Relaxed structures: Cu2GaAlO4

In Cu2GaAlO4, every Ga atom was replaced by Sc or In. Each began in the structure of Cu2GaAlO4, and the atoms and the lattice relaxed within its symmetry.

Cu2InAlO4 (P-3m1), relaxed in PBEsol (VASP):
{"group": "P-3m1", "cell": {"a": 3.069, "c": 11.537}, "sites": [["Al", "1b", 0, 0, 0.5], ["Cu", "2d", "1/3", "2/3", 0.262], ["In", "1a", 0, 0, 0], ["O", "2d", "1/3", "2/3", 0.103], ["O", "2d", "1/3", "2/3", 0.4218]]}

Cu2ScAlO4 (P-3m1), held on the lattice of Cu2GaAlO4, relaxed in PBEsol (VASP):
{"group": "P-3m1", "cell": {"a": 2.912, "c": 11.368}, "sites": [["Al", "1b", 0, 0, 0.5], ["Cu", "2d", "1/3", "2/3", 0.2577], ["O", "2d", "1/3", "2/3", 0.0992], ["O", "2d", "1/3", "2/3", 0.4184], ["Sc", "1a", 0, 0, 0]]}
